Computed properties of Li2AuBr (Fm-3m)

Li2AuBr was built from Cs2AuBr (Fm-3m) by replacing Cs by Li.

Method
VASP relaxed the cell in PBEsol, with PBE PAW potentials (Li_sv, Br, Au), a 520 eV cutoff, Gaussian smearing of 0.02 eV. That geometry also served for the hybrid HSE06 (Quantum ESPRESSO) and PBEsol+SOC (GPAW). A copy was also relaxed with the machine-learned potential PET-MAD-S 1.6.

Computing times, on virtual CPUs of a shared Intel Xeon server
Method | k-points | One run
PBEsol (VASP) | 7×7×7 | not given
PBEsol+SOC (GPAW) | 7×7×7 | 21 s on 2 CPUs
r2SCAN (GPAW) | 7×7×7 | 42 s on 2 CPUs
HSE06 (Quantum ESPRESSO) | 4×4×4 | not given
HSEsol (VASP) | 3×3×3 | not given
PET-MAD-S 1.6 | n/a | 1.5 s on 1 CPU
One run is the wall time to compute the 4-atom cell from scratch, at fixed geometry with those k-points, plus any analysis of its bands, orbitals and charges, which differs between methods. Semilocal runs correct the energies, forces and stresses of HSEsol (VASP) for a coarse k-mesh, and a single run's time leaves them out.

A machine-learned potential finds that this structure, once disturbed, distorts and gains at least 246 meV per atom. The formation energy's elemental references include the Br2 molecule.

Structure
The crystal is cubic (Fm-3m). Its primitive cell in JSON:
{"lattice_angstrom": [[0.0, 3.3426, 3.3426], [3.3426, 0.0, 3.3426], [3.3426, 3.3426, 0.0]], "species": ["Br", "Li", "Li", "Au"], "fractional": [[0.5, 0.5, 0.5], [0.25, 0.25, 0.25], [0.75, 0.75, 0.75], [0.0, 0.0, 0.0]]}

Properties
Property | Method and value
Band gap (eV) | PBEsol gives 0.19, HSE06 gives 0.64, PBEsol+SOC gives 0.07
Formation energy (eV/atom) | PBEsol gives −0.710, PET-MAD-S 1.6 gives −0.766
Volume per atom (Å³) | PBEsol gives 18.67, PET-MAD-S 1.6 gives 19.70
Highest TO phonon at Γ (cm⁻¹) | PBEsol gives 234, PET-MAD-S 1.6 gives 200

The PBEsol gap is so narrow that the bands may be crossed or inverted.

Stability
At 0 K, PBEsol finds almost no stiffness against one strain, though PBEsol in the program ABINIT finds no imaginary vibration at the zone centre.